Crystal record: TiTa3O8 (P4/mmm)

This crystal was derived from HfZr3O8 (P-4m2; itself made from ZrO2 by substitution) by replacing Zr by Ta, then replacing Hf by Ti.

Method
The geometry is from PBE (our DFT code, 420 eV cutoff) under symmetry constraints. Values from the machine-learned potential MACE-MPA-0 follow a separate relaxation.

Computing times, on virtual CPUs of a shared Intel Xeon (Granite Rapids) server
Method | k-points | One run
PBE (our DFT code) | 9×9×3 | 1.8 min on 1 CPU
MACE-MPA-0 | n/a | under 1 s on 1 CPU
One run is the wall time to compute the 12-atom cell from scratch, at fixed geometry with those k-points, plus any analysis of its bands, orbitals and charges, which differs between methods.

A machine-learned potential finds that this structure, once disturbed, distorts and gains at least 110 meV per atom. The density of states is a broadened average over interpolated bands, and can be 20% or more from the value at the Fermi level itself. PBE often misses the gap of magnetic compounds like this one. The spins were started parallel, and another order may lie lower.

Structure
Tetragonal, P4/mmm (No. 123), with a = 3.525 Å, c = 9.960 Å
O 4i (0, 1/2, 0.124), 4i (0, 1/2, 0.370)
Ta 2g (0, 0, 0.261), 1c (1/2, 1/2, 0)
Ti 1d (1/2, 1/2, 1/2)

Properties
Property | PBE | MACE-MPA-0
Formation energy (eV/atom) | −2.479 | −2.694
Spin moment per atom (μB) | 0.12 | n/a
Volume per atom (Å³) | 10.31 | 10.31
Bulk modulus (GPa) | n/a | 266
Density of states within 0.4 eV of E_F (states/eV per atom) | 0.67 | n/a

It has no band gap in PBE, and the states at the Fermi level are mainly Ta d and Ti d. In VASP, PBE converged to another spin state. Local-orbital PBE in the program CP2K has no result, as it didn't converge within the allowed steps. All-electron PBEsol in the program FLEUR has no result, as it didn't converge within the allowed steps.

Stability
At 0 K, MACE-MPA-0 finds it unstable, with imaginary vibration at the zone centre (down to 200i cm⁻¹).